Trigonal CuGe2SnO5 from first principles

This crystal was built from MgGe2SnO5 (P3m1; itself made from Ge2Sb2Te5 by substitution) by replacing Mg by Cu.

Method
VASP relaxed the cell in rev-vdW-DF2, with PBE PAW potentials (O, Cu, Ge_d, Sn_d), a 520 eV cutoff, Gaussian smearing of 0.1 eV.

Computing times, on virtual CPUs of a shared server
Method | k-points | One run
rev-vdW-DF2 (VASP) | 12×12×2 | 3.1 min on 2 CPUs
One run is the wall time to compute the 9-atom cell from scratch, at fixed geometry with those k-points, plus any analysis of its bands, orbitals and charges, which differs between methods.

The density of states is a broadened average over interpolated bands, and can be 20% or more from the value at the Fermi level itself.

Structure
data_CuGe2SnO5
_symmetry_space_group_name_H-M 'P3m1'
_symmetry_Int_Tables_number 156
_cell_length_a 3.173
_cell_length_b 3.173
_cell_length_c 15.229
_cell_angle_alpha 90
_cell_angle_beta 90
_cell_angle_gamma 120
loop_
_atom_site_label
_atom_site_fract_x
_atom_site_fract_y
_atom_site_fract_z
O1 0 0 0.03
O2 0.6667 0.3333 0.7772
O3 0.3333 0.6667 0.2834
O4 0.3333 0.6667 0.602
O5 0.6667 0.3333 0.4199
Cu1 0 0 0.6059
Ge1 0.3333 0.6667 0.8377
Ge2 0.6667 0.3333 0.091
Sn1 0 0 0.3529

Properties
Property | rev-vdW-DF2
Formation energy (eV/atom) | −1.080
Volume per atom (Å³) | 14.76
Density of states at E_F (states/eV per atom) | 0.26

It has no band gap in rev-vdW-DF2, and the states at the Fermi level are mainly Cu d and O p. Local-orbital LDA in the program SIESTA disagrees on the volume per atom, giving 13.33 Å³.